Relaxed structures: HfN

One point defect at a time was put into HfN: N vacancy; Hf vacancy; C interstitial. The perfect cell has 32 atoms. Its lattice was held, and the atoms relaxed.

A neutral N vacancy in HfN (Fm-3m), 32-atom cell, relaxed in r2SCAN:
{"group": "Im-3m", "cell": {"a": 9.051}, "sites": [["Hf", "8c", 0.25, 0.25, 0.25], ["Hf", "12d", 0, 0.25, 0.5], ["Hf", "12e", 0, 0, 0.2453], ["N", "6b", 0, 0, 0.5], ["N", "24h", 0, 0.2534, 0.2534]]}

A neutral Hf vacancy in HfN (Fm-3m), 32-atom cell, relaxed in r2SCAN:
{"group": "Im-3m", "cell": {"a": 9.051}, "sites": [["Hf", "6b", 0, 0, 0.5], ["Hf", "24h", 0, 0.2457, 0.2457], ["N", "8c", 0.25, 0.25, 0.25], ["N", "12d", 0, 0.25, 0.5], ["N", "12e", 0, 0, 0.2566]]}

A neutral C interstitial in HfN (Fm-3m), 32-atom cell, relaxed in r2SCAN:
{"group": "R3m", "cell": {"a": 12.8, "c": 7.838}, "sites": [["C", "3a", 0, 0, 0.9856], ["Hf", "3a", 0, 0, 0.4644], ["Hf", "9b", 0.0897, 0.1795, 0.1511], ["Hf", "9b", 0.1639, 0.0819, 0.8169], ["Hf", "9b", 0.167, 0.3339, 0.8227], ["Hf", "18c", 0.0037, 0.2528, 0.4938], ["N", "3a", 0, 0, 0.172], ["N", "9b", 0.0813, 0.1625, 0.6498], ["N", "9b", 0.1674, 0.3348, 0.3214], ["N", "9b", 0.1847, 0.0924, 0.3359], ["N", "18c", 0.0003, 0.2511, 0.9904]]}

A neutral C interstitial in HfN (Fm-3m), 32-atom cell, relaxed in PBE:
{"group": "R3m", "cell": {"a": 12.863, "c": 7.877}, "sites": [["C", "3a", 0, 0, 0.9868], ["Hf", "3a", 0, 0, 0.4651], ["Hf", "9b", 0.09, 0.18, 0.1514], ["Hf", "9b", 0.164, 0.082, 0.8173], ["Hf", "9b", 0.1671, 0.3342, 0.8228], ["Hf", "18c", 0.0035, 0.2527, 0.4935], ["N", "3a", 0, 0, 0.1714], ["N", "9b", 0.0814, 0.1628, 0.6501], ["N", "9b", 0.1676, 0.3352, 0.3219], ["N", "9b", 0.1839, 0.092, 0.3354], ["N", "18c", 0.0002, 0.251, 0.99]]}
